Relaxed structures: Nb6AlSiC4

Shear strain was applied to Nb6AlSiC4 between [11-20] and [1-100]. The strain is the decrease of the right angle between them, in hundredths of a radian. Indices refer to the conventional cell of the ordered crystal (P-6m2). Only the atoms relaxed in the strained cells.

Nb6AlSiC4 (P-6m2), +1.5% shear strain between [11-20] and [1-100], relaxed in PBEsol:
{"group": "Pm", "cell": {"a": 3.086, "b": 18.621, "c": 3.106, "beta": 119.35}, "sites": [["Al", "1a", 0.0002, 0, 0.9928], ["C", "2c", 0.3334, 0.1852, 0.6652], ["C", "2c", 0.6666, 0.326, 0.3351], ["Nb", "2c", 0, 0.2551, 0.9998], ["Nb", "2c", 0.3333, 0.3931, 0.6698], ["Nb", "2c", 0.6667, 0.1201, 0.3306], ["Si", "1b", 0.9998, 0.5, 0.0062]]}

Nb6AlSiC4 (P-6m2), +3% shear strain between [11-20] and [1-100], relaxed in PBEsol:
{"group": "Pm", "cell": {"a": 3.066, "b": 18.621, "c": 3.106, "beta": 118.71}, "sites": [["Al", "1a", 0.0006, 0, 0.9861], ["C", "2c", 0.3335, 0.1852, 0.6637], ["C", "2c", 0.6666, 0.3261, 0.3368], ["Nb", "2c", 0.0001, 0.2551, 0.9996], ["Nb", "2c", 0.3331, 0.3932, 0.6728], ["Nb", "2c", 0.6669, 0.1202, 0.3278], ["Si", "1b", 0.9991, 0.5, 0.0124]]}

Nb6AlSiC4 (P-6m2), +4.5% shear strain between [11-20] and [1-100], relaxed in PBEsol:
{"group": "Pm", "cell": {"a": 3.046, "b": 18.621, "c": 3.107, "beta": 118.05}, "sites": [["Al", "1a", 0.0015, 0, 0.9793], ["C", "2c", 0.3337, 0.1852, 0.6623], ["C", "2c", 0.6664, 0.3261, 0.3386], ["Nb", "2c", 0.0001, 0.2552, 0.9994], ["Nb", "2c", 0.3328, 0.3932, 0.676], ["Nb", "2c", 0.6673, 0.1202, 0.3249], ["Si", "1b", 0.9979, 0.5, 0.0185]]}
